Computed properties of AuSbS (C2/m)

AuSbS was modelled from AuAsTe (C2/m) by replacing As by Sb, then replacing Te by S.

How was it computed?
r2SCAN: meta-GGA DFT (VASP), gave the structure
PBEsol: plane-wave DFT (VASP), relaxed for itself
PET-OMAD-S: machine-learned potential, relaxed for itself

Computing times, on virtual CPUs of a shared Intel Xeon server
Method | k-points | One run
r2SCAN (VASP) | 10×10×6 | 2.8 min on 6 CPUs
PBEsol (VASP) | 10×10×6 | 3 min on 2 CPUs
rMGGAC (VASP) | 10×10×6 | 2.6 min on 8 CPUs
HSE06 (VASP) | 8×8×6 | 58 min on 16 CPUs
PET-OMAD-S | n/a | under 1 s on 1 CPU
One run is the wall time to compute the 6-atom cell from scratch, at fixed geometry with those k-points, plus any analysis of its bands, orbitals and charges, which differs between methods. HSE06 (VASP) takes its exact exchange from every second k-point along each axis.

A machine-learned potential finds that this structure, once disturbed, distorts and gains at least 41 meV per atom. The formation energy's elemental references include the S8 molecule. The density of states is a broadened average over interpolated bands, and can be 20% or more from the value at the Fermi level itself.

Where are the atoms?
Monoclinic, C2/m (No. 12), with a = 11.652 Å, b = 3.867 Å, c = 6.546 Å, β = 103.5°
Sb 4i (0.3574, 0, 0.406)
S 4i (0.0954, 0, 0.839)
Au 4i (0.1255, 0, 0.254)

What is known of its stability?
At 0 K, PET-OMAD-S finds almost no stiffness against one strain.

What does the calculation predict?
Formation energy (eV/atom): r2SCAN gives −0.108, PBEsol gives −0.103, PET-OMAD-S gives −0.085
Volume per atom (Å³): r2SCAN gives 23.90, PBEsol gives 23.08, PET-OMAD-S gives 22.84
Density of states at E_F (states/eV per atom): r2SCAN gives 0.20, PBEsol gives 0.26

It has no band gap in r2SCAN. It has none in HSE06 either.